Relaxed structures: Y2TeS

In Y2TeS, every Y atom was replaced by La or Lu. Each began in the structure of Y2TeS, and the atoms and the lattice relaxed within its symmetry.

La2TeS (R3m), relaxed in PBEsol:
{"group": "R3m", "cell": {"a": 4.199, "c": 22.378}, "sites": [["La", "3a", 0, 0, 0.0011], ["La", "3a", 0, 0, 0.194], ["S", "3a", 0, 0, 0.599], ["Te", "3a", 0, 0, 0.4306]]}

La2TeS (R3m), held on the lattice of Y2TeS, relaxed in r2SCAN:
{"group": "R3m", "cell": {"a": 4.029, "c": 21.339}, "sites": [["La", "3a", 0, 0, 0.0017], ["La", "3a", 0, 0, 0.1935], ["S", "3a", 0, 0, 0.5989], ["Te", "3a", 0, 0, 0.4307]]}

La2TeS (R3m), held on the lattice of Y2TeS, relaxed in PBEsol:
{"group": "R3m", "cell": {"a": 3.962, "c": 21.146}, "sites": [["La", "3a", 0, 0, 0.0021], ["La", "3a", 0, 0, 0.1933], ["S", "3a", 0, 0, 0.5985], ["Te", "3a", 0, 0, 0.4309]]}
